Relaxed structures: Nb7Co6

Biaxial strain was applied to Nb7Co6 in the (0001) plane. Positive strain is tensile. The atoms and the rest of the lattice relaxed, so that the only stress is the imposed one.

Nb7Co6 (R-3m), -2% biaxial strain in the (0001) plane, relaxed in PBEsol (Quantum ESPRESSO):
{"group": "R-3m", "cell": {"a": 4.817, "c": 26.198}, "sites": [["Co", "18h", 0.0073, 0.5037, 0.4117], ["Nb", "3a", 0, 0, 0], ["Nb", "6c", 0, 0, 0.166], ["Nb", "6c", 0, 0, 0.3477], ["Nb", "6c", 0, 0, 0.4503]]}

Nb7Co6 (R-3m), -1% biaxial strain in the (0001) plane, relaxed in PBEsol (Quantum ESPRESSO):
{"group": "R-3m", "cell": {"a": 4.866, "c": 25.974}, "sites": [["Co", "18h", 0.0077, 0.5038, 0.4118], ["Nb", "3a", 0, 0, 0], ["Nb", "6c", 0, 0, 0.166], ["Nb", "6c", 0, 0, 0.3471], ["Nb", "6c", 0, 0, 0.4502]]}

Nb7Co6 (R-3m), +1% biaxial strain in the (0001) plane, relaxed in PBEsol (Quantum ESPRESSO):
{"group": "R-3m", "cell": {"a": 4.964, "c": 25.552}, "sites": [["Co", "18h", 0.0085, 0.5043, 0.4118], ["Nb", "3a", 0, 0, 0], ["Nb", "6c", 0, 0, 0.166], ["Nb", "6c", 0, 0, 0.3463], ["Nb", "6c", 0, 0, 0.4501]]}

Nb7Co6 (R-3m), +2% biaxial strain in the (0001) plane, relaxed in PBEsol (Quantum ESPRESSO):
{"group": "R-3m", "cell": {"a": 5.013, "c": 25.356}, "sites": [["Co", "18h", 0.009, 0.5045, 0.4118], ["Nb", "3a", 0, 0, 0], ["Nb", "6c", 0, 0, 0.166], ["Nb", "6c", 0, 0, 0.346], ["Nb", "6c", 0, 0, 0.4501]]}

Nb7Co6 (R-3m), +2% biaxial strain in the (0001) plane, relaxed in PBE (VASP):
{"group": "R-3m", "cell": {"a": 5.071, "c": 25.644}, "sites": [["Co", "18h", 0.0088, 0.5044, 0.4119], ["Nb", "3a", 0, 0, 0], ["Nb", "6c", 0, 0, 0.1661], ["Nb", "6c", 0, 0, 0.3458], ["Nb", "6c", 0, 0, 0.4501]]}

Nb7Co6 (R-3m), +2% biaxial strain in the (0001) plane, other dimensions held, relaxed in PBEsol (Quantum ESPRESSO):
{"group": "R-3m", "cell": {"a": 5.013, "c": 25.758}, "sites": [["Co", "18h", 0.0086, 0.5043, 0.4118], ["Nb", "3a", 0, 0, 0], ["Nb", "6c", 0, 0, 0.166], ["Nb", "6c", 0, 0, 0.346], ["Nb", "6c", 0, 0, 0.4499]]}
